Crystal record: GaAl3PSb3 (Cm)

The starting structure is that of AlSb (F-43m), with 1/4 of the Sb replaced by P and 1/4 of the Al replaced by Ga in one ordered arrangement.

VASP relaxed the cell in PBEsol, with PBE PAW potentials (Al, P, Ga_d, Sb), a 450 eV cutoff, Gaussian smearing of 0.02 eV. That geometry also served for the hybrid HSE06 (VASP). A copy was also relaxed with the machine-learned potential PET-MAD-S 1.6.

Computing times, on virtual CPUs of a shared server
Method | k-points | One run
PBEsol (VASP) | 6×6×4 | 3.4 min on 1 CPU
r2SCAN (VASP) | 6×6×4 | 7.6 min on 1 CPU
HSE06 (VASP) | 4×4×2 | 4 min on 6 CPUs
PET-MAD-S 1.6 | n/a | under 1 s on 1 CPU
One run is the wall time to compute the 8-atom cell from scratch, at fixed geometry with those k-points, plus any analysis of its bands, orbitals and charges, which differs between methods.

Spin-orbit coupling is left out of the properties listed below, though the crystal holds Sb. The formation energy's elemental references include orthorhombic P.

The crystal is monoclinic (Cm). Its primitive cell in POSCAR format:
GaAl3PSb3
1.0
7.0045 -2.1154 -0.0081
7.0045 2.1154 -0.0081
-1.2819 0 7.2097
Al P Ga Sb
3 1 1 3
Direct
0.0168 0.0168 0.0026
0.742 0.742 0.2254
0.4948 0.4948 0.4996
0.1895 0.1895 0.0641
0.2464 0.2464 0.772
0.9346 0.9346 0.3004
0.6873 0.6873 0.5642
0.4386 0.4386 0.8218

Property | Method and value
Band gap (eV) | PBEsol gives 0.38, HSE06 gives 1.15
Formation energy (eV/atom) | PBEsol gives −0.172, PET-MAD-S 1.6 gives −0.309
Volume per atom (Å³) | PBEsol gives 26.70, PET-MAD-S 1.6 gives 26.90
Bulk modulus (GPa) | PBEsol gives 59, PET-MAD-S 1.6 gives 56

In PBEsol the gap is direct; the valence edge is mainly Sb p.

At 0 K, PBEsol finds no imaginary vibration at the zone centre.